Relaxed structures: Pb2Bi2STe4

In Pb2Bi2STe4, every Bi atom was replaced by Sc, As, In or Sb. Each began in the structure of Pb2Bi2STe4, and the atoms and the lattice relaxed within its symmetry.

Pb2Sc2STe4 (R3m), relaxed in rVV10 (our DFT code) (doubtful: two programs disagree under rVV10):
{"group": "R3m", "cell": {"a": 4.239, "c": 55.192}, "sites": [["Pb", "3a", 0, 0, 0.0796], ["Pb", "3a", 0, 0, 0.4948], ["S", "3a", 0, 0, 0.389], ["Sc", "3a", 0, 0, 0.3098], ["Sc", "3a", 0, 0, 0.908], ["Te", "3a", 0, 0, 0.0029], ["Te", "3a", 0, 0, 0.2127], ["Te", "3a", 0, 0, 0.6076], ["Te", "3a", 0, 0, 0.7956]]}

Pb2As2STe4 (R3m), relaxed in rVV10 (our DFT code):
{"group": "R3m", "cell": {"a": 4.254, "c": 53.802}, "sites": [["As", "3a", 0, 0, 0.3098], ["As", "3a", 0, 0, 0.9077], ["Pb", "3a", 0, 0, 0.0803], ["Pb", "3a", 0, 0, 0.4962], ["S", "3a", 0, 0, 0.3885], ["Te", "3a", 0, 0, 0.0047], ["Te", "3a", 0, 0, 0.2107], ["Te", "3a", 0, 0, 0.6065], ["Te", "3a", 0, 0, 0.7956]]}

Pb2In2STe4 (R3m), relaxed in rVV10 (our DFT code):
{"group": "R3m", "cell": {"a": 4.388, "c": 52.888}, "sites": [["In", "3a", 0, 0, 0.3132], ["In", "3a", 0, 0, 0.9054], ["Pb", "3a", 0, 0, 0.0803], ["Pb", "3a", 0, 0, 0.4948], ["S", "3a", 0, 0, 0.3899], ["Te", "3a", 0, 0, 0.0077], ["Te", "3a", 0, 0, 0.2075], ["Te", "3a", 0, 0, 0.6065], ["Te", "3a", 0, 0, 0.7946]]}

Pb2Sb2STe4 (R3m), relaxed in rVV10 (our DFT code):
{"group": "R3m", "cell": {"a": 4.392, "c": 54.738}, "sites": [["Pb", "3a", 0, 0, 0.5066], ["Pb", "3a", 0, 0, 0.9185], ["S", "3a", 0, 0, 0.6082], ["Sb", "3a", 0, 0, 0.095], ["Sb", "3a", 0, 0, 0.688], ["Te", "3a", 0, 0, 0.2053], ["Te", "3a", 0, 0, 0.3936], ["Te", "3a", 0, 0, 0.7941], ["Te", "3a", 0, 0, 0.9907]]}

Pb2Sb2STe4 (R3m), relaxed in LDA (CP2K):
{"group": "R3m", "cell": {"a": 4.254, "c": 52.939}, "sites": [["Pb", "3a", 0, 0, 0.0827], ["Pb", "3a", 0, 0, 0.4932], ["S", "3a", 0, 0, 0.3929], ["Sb", "3a", 0, 0, 0.3116], ["Sb", "3a", 0, 0, 0.9043], ["Te", "3a", 0, 0, 0.0098], ["Te", "3a", 0, 0, 0.2045], ["Te", "3a", 0, 0, 0.6063], ["Te", "3a", 0, 0, 0.7947]]}

Pb2In2STe4 (R3m), held on the lattice of Pb2Bi2STe4, relaxed in r2SCAN+rVV10 (our DFT code):
{"group": "R3m", "cell": {"a": 4.365, "c": 54.914}, "sites": [["In", "3a", 0, 0, 0.3104], ["In", "3a", 0, 0, 0.9055], ["Pb", "3a", 0, 0, 0.0806], ["Pb", "3a", 0, 0, 0.4954], ["S", "3a", 0, 0, 0.3919], ["Te", "3a", 0, 0, 0.0028], ["Te", "3a", 0, 0, 0.2103], ["Te", "3a", 0, 0, 0.6055], ["Te", "3a", 0, 0, 0.7975]]}

Pb2In2STe4 (R3m), held on the lattice of Pb2Bi2STe4, relaxed in rVV10 (our DFT code):
{"group": "R3m", "cell": {"a": 4.452, "c": 55.046}, "sites": [["In", "3a", 0, 0, 0.0946], ["In", "3a", 0, 0, 0.6879], ["Pb", "3a", 0, 0, 0.505], ["Pb", "3a", 0, 0, 0.9202], ["S", "3a", 0, 0, 0.6092], ["Te", "3a", 0, 0, 0.2036], ["Te", "3a", 0, 0, 0.394], ["Te", "3a", 0, 0, 0.791], ["Te", "3a", 0, 0, 0.9947]]}
